Tetragonal Mo4Ru2NiAl9 from first principles

Mo4Ru2NiAl9 was derived from Ti4Ru2NiAl9 (P4mm; itself made from Ti4NiAl11 by substitution) by replacing Ti by Mo.

Structure relaxed by r2SCAN in our DFT code. Relaxed separately: the hybrid HSE12s (our DFT code) and PBEsol (our DFT code).

Computing times, on virtual CPUs of a shared AMD EPYC server
Method | k-points | One run
r2SCAN (our DFT code) | 8×8×2 | 97 s on 1 CPU
PBEsol (our DFT code) | 8×8×2 | 55 s on 1 CPU
revTPSS (VASP) | 8×8×2 | not given
HSE12s (our DFT code) | 8×8×2 | 2.6 min on 6 CPUs
One run is the wall time to compute the 16-atom cell from scratch, at fixed geometry with those k-points, plus any analysis of its bands, orbitals and charges, which differs between methods.

The cell's proportions changed by 57% as it relaxed. A machine-learned potential finds that this structure, once disturbed, distorts and gains at least 8 meV per atom. The properties listed below are for a state with no moment on Ni. HSE12s tends to make a metal's bands too wide and its moments too large, so a GGA is often nearer to measurement. HSE12s is a refit of the screened hybrid HSE06, with more exact exchange of half the range. The density of states is a broadened average over interpolated bands, and can be 20% or more from the value at the Fermi level itself.

The crystal is tetragonal (P4mm). Its primitive cell in POSCAR format:
Mo4Ru2NiAl9
1.0
0 3.1936 -3.1936
0 3.1936 3.1936
11.3559 0 0
Al Mo Ni Ru
9 4 1 2
Direct
0.5 0 0.0091
0 0.5 0.4962
0 0.5 0.0091
0.5 0 0.4962
0 0.5 0.2535
0.5 0 0.7401
0.5 0 0.2535
0 0.5 0.7401
0.5 0.5 0.8747
0.5 0.5 0.3879
0 0 0.885
0 0 0.1164
0.5 0.5 0.6095
0.5 0.5 0.1265
0 0 0.6409
0 0 0.3611

Property | r2SCAN | HSE12s | PBEsol
Formation energy (eV/atom) | −0.247 | n/a | −0.207
Volume per atom (Å³) | 14.48 | 14.33 | 14.37
Density of states within 0.4 eV of E_F (states/eV per atom) | 0.45 | 0.31 | 0.53
Highest phonon at Γ (cm⁻¹) | n/a | n/a | 426

It has no band gap in r2SCAN, and the states at the Fermi level are mainly Mo d and Al p. It has none in HSE12s either.

At 0 K, r2SCAN finds a vibration that is very soft or unstable.